Tetragonal Cs2SiClBr5 from first principles

Cs2SiClBr5 was built from Cs2GeClBr5 (I4mm) by replacing Ge by Si.

Method
We optimised the atoms and lattice with plane-wave HSE06 in our DFT code, keeping the symmetry. For comparison we relaxed it with r2SCAN (our DFT code) and the machine-learned potential PET-OMAD-S+D3(BJ).

Computing times, on virtual CPUs of a shared AMD EPYC server
Method | k-points | One run
HSE06 (our DFT code) | 5×5×5 | 87 s on 4 CPUs
r2SCAN (our DFT code) | 5×5×5 | 73 s on 1 CPU
SCAN (GPAW) | 5×5×5 | not given
TASK (VASP) | 5×5×5 | not given
DD-r2SCANH (VASP) | 3×3×3 | not given
PET-OMAD-S+D3(BJ) | n/a | under 1 s on 1 CPU
One run is the wall time to compute the 9-atom cell from scratch, at fixed geometry with those k-points, plus any analysis of its bands, orbitals and charges, which differs between methods. One run of DD-r2SCANH (VASP) leaves out the run for its permittivity.

The formation energy's elemental references include the Br2 molecule.

Structure
data_Cs2SiClBr5
_symmetry_space_group_name_H-M 'I4mm'
_symmetry_Int_Tables_number 107
_cell_length_a 7.681
_cell_length_b 7.681
_cell_length_c 10.859
_cell_angle_alpha 90
_cell_angle_beta 90
_cell_angle_gamma 90
loop_
_atom_site_label
_atom_site_fract_x
_atom_site_fract_y
_atom_site_fract_z
Cl1 0 0 0.0452
Si1 0 0 0.2478
Br1 0 0 0.4704
Br2 0.2222 0.2222 0.2494
Cs1 0 0.5 0.0001

Si has 5 Br at 2.41 to 2.42 and 1 Cl at 2.20 Å.

Properties
Property | HSE06 | r2SCAN | PET-OMAD-S+D3(BJ)
Band gap (eV) | 3.19 | 2.28 | n/a
Formation energy (eV/atom) | −1.420 | −1.554 | −1.577
Volume per atom (Å³) | 35.59 | 34.09 | 29.64
Bulk modulus (GPa) | n/a | n/a | 16
Harmonic-mean electron mass (m_e) | n/a | 0.525 | n/a
Shear modulus (GPa) | n/a | n/a | 9

In HSE06 the gap is direct. The hybrid DD-r2SCANH in the program VASP disagrees on the band gap, giving 4.82 eV. TASK in the program VASP disagrees on the harmonic-mean electron mass, giving 0.785 m_e.

Stability
At 0 K, HSE06 finds no imaginary vibration at the zone centre.